Computed properties of Sn6Ge5Si (P3m1)

The starting structure is that of Ge (P6_3/mmc), with 1/2 of the Ge replaced by Sn and 1/12 of the Ge replaced by Si in one ordered arrangement.

We optimised the atoms and lattice with plane-wave r2SCAN in VASP, keeping the symmetry. We then ran the hybrid HSE06 (VASP) on the result. For comparison we relaxed it with PBEsol (VASP).

Computing times, on virtual CPUs of a shared Intel Xeon server
Method | k-points | One run
r2SCAN (VASP) | 8×8×2 | not given
r2SCAN (GPAW) | 8×8×2 | 11 min on 8 CPUs
PBEsol (VASP) | 8×8×2 | not given
r2SCAN+rVV10 (VASP) | 8×8×2 | not given
mBEEF (VASP) | 8×8×2 | not given
HSE06 (VASP) | 8×8×2 | not given
One run is the wall time to compute the 12-atom cell from scratch, at fixed geometry with those k-points, plus any analysis of its bands, orbitals and charges, which differs between methods. HSE06 (VASP) takes its exact exchange from every second k-point along each axis.

HSE06 tends to make a metal's bands too wide and its moments too large, so a GGA is often nearer to measurement. The density of states is a broadened average over interpolated bands, and can be 20% or more from the value at the Fermi level itself.

Property | Method and value
Formation energy (eV/atom) | r2SCAN gives 0.130, PBEsol gives 0.113
Volume per atom (Å³) | r2SCAN gives 28.62, PBEsol gives 28.27
Density of states within 0.4 eV of E_F (states/eV per atom) | r2SCAN gives 0.15, HSE06 gives 0.10, PBEsol gives 0.19

It has no band gap in r2SCAN, and the states at the Fermi level are mainly Sn p, Ge p and Ge s. It has none in HSE06 either.

At 0 K, the machine-learned potential SevenNet-l3i5 finds no imaginary vibration in a supercell of 48 atoms. In r2SCAN it is unstable against its elements.

data_Sn6Ge5Si
_symmetry_space_group_name_H-M 'P3m1'
_symmetry_Int_Tables_number 156
_cell_length_a 4.301
_cell_length_b 4.301
_cell_length_c 21.436
_cell_angle_alpha 90
_cell_angle_beta 90
_cell_angle_gamma 120
loop_
_atom_site_label
_atom_site_fract_x
_atom_site_fract_y
_atom_site_fract_z
Si1 0.3333 0.6667 0.1907
Ge1 0.6667 0.3333 0.3553
Ge2 0.3333 0.6667 0.657
Ge3 0.6667 0.3333 0.6906
Ge4 0.3333 0.6667 0.8405
Ge5 0.6667 0.3333 0.807
Sn1 0.6667 0.3333 0.019
Sn2 0.6667 0.3333 0.1511
Sn3 0.3333 0.6667 0.3129
Sn4 0.3333 0.6667 0.533
Sn5 0.6667 0.3333 0.4784
Sn6 0.3333 0.6667 0.9646